Relaxed structures: SnSi4C5

One point defect at a time was put into SnSi4C5: C vacancy (next to 2 Si and 2 Sn); C vacancy (next to 3 Si); Si-on-C antisite (next to 3 Si). The perfect cell has 30 atoms. Its lattice was held, and the atoms relaxed.

A neutral C vacancy (next to 2 Si and 2 Sn) in SnSi4C5 (Imm2), 30-atom cell, spin-polarized, relaxed in PBE (VASP):
29
Lattice="0 -3.1841 4.5145 0 -6.3682 -4.5145 7.9986 -1.592 2.2572" pbc="T T T"
Si 1.796 -6.377 -3.357
C 1.804 -4.774 -2.329
Sn 0 -8.146 -1.079
Si 3.251 -7.957 -1.149
Si 6.202 -7.969 -1.1
Sn 0 -4.786 -1.13
Si 3.268 -4.778 -1.143
C 6.195 -6.366 -0.072
C 3.195 -3.178 -0.063
C 3.194 -6.371 -0.043
C 0 -6.45 0.266
C 0 -3.11 0.259
Si 4.747 -9.549 1.108
Si 1.681 -6.374 1.14
Si 4.731 -6.371 1.115
Si 1.692 -3.172 1.121
Si 4.735 -3.183 1.085
C 4.805 -7.963 2.214
C 1.79 -4.772 2.163
C 4.803 -4.77 2.195
C 1.798 -1.598 2.182
C 4.749 -1.592 2.191
Si 3.263 -4.775 3.342
Si 6.317 -7.966 3.397
Si 6.307 -4.764 3.379
Sn 0 -4.577 3.448
C 6.209 -6.364 4.42
C 3.249 -3.184 4.448
C 6.201 -3.19 4.44

A neutral C vacancy (next to 3 Si) in SnSi4C5 (Imm2), 30-atom cell, relaxed in PBE (VASP):
29
Lattice="0 -3.1841 4.5145 0 -6.3682 -4.5145 7.9986 -1.592 2.2572" pbc="T T T"
C 0.098 -6.271 -4.094
Si 1.839 -6.44 -3.258
Sn 0.116 -4.58 -1.36
Si 3.204 -4.971 -1.226
Si 3.274 -8.039 -1.103
Sn 0.038 -7.927 -1.096
Si 6.342 -7.942 -1.083
C 6.158 -6.324 -0.113
C 3.143 -3.271 -0.116
C 3.12 -6.474 0.05
Si 4.776 -9.589 1.119
Si 4.72 -6.377 1.111
Si 1.503 -6.243 1.149
Si 1.661 -3.196 1.106
Si 4.715 -3.224 1.086
Sn 7.997 -3.094 1.206
C 4.785 -7.981 2.19
C 4.788 -4.794 2.209
C 1.767 -4.722 2.201
C 1.832 -1.681 2.215
C 4.818 -1.627 2.229
C 7.961 -7.802 2.387
C 7.983 -4.745 2.531
Si 6.292 -7.907 3.344
Si 3.25 -4.825 3.351
Si 6.319 -4.771 3.381
C 6.201 -6.347 4.446
C 3.247 -3.259 4.488
C 6.237 -3.191 4.456

A neutral Si-on-C antisite (next to 3 Si) in SnSi4C5 (Imm2), 30-atom cell, relaxed in PBE (VASP):
30
Lattice="0 -3.1841 4.5145 0 -6.3682 -4.5145 7.9986 -1.592 2.2572" pbc="T T T"
Si 1.659 -6.575 -3.526
Si 1.767 -4.775 -2.31
C 7.957 -8.006 -2.045
Si 3.266 -7.964 -1.155
Sn 0.005 -7.952 -1.122
Si 6.31 -7.967 -1.128
Si 3.485 -4.758 -0.999
C 6.125 -6.376 -0.101
C 3.242 -6.372 -0.037
C 3.242 -3.141 0.003
Si 1.67 -6.16 0.989
Si 4.734 -9.553 1.117
Si 4.729 -6.391 1.127
Si 1.69 -3.179 1.136
Si 4.76 -3.162 1.137
Sn 7.768 -6.341 1.236
C 4.868 -7.963 2.207
C 4.825 -4.783 2.202
C 1.812 -4.72 2.172
C 1.797 -1.646 2.185
C 4.808 -1.583 2.224
C 7.958 -7.96 2.541
C 7.982 -4.734 2.591
Si 3.294 -4.787 3.337
Si 6.321 -7.977 3.4
Si 6.31 -4.754 3.418
C 6.188 -6.376 4.427
C 3.224 -3.222 4.423
C 6.192 -3.17 4.455
Sn 7.988 -6.408 5.599
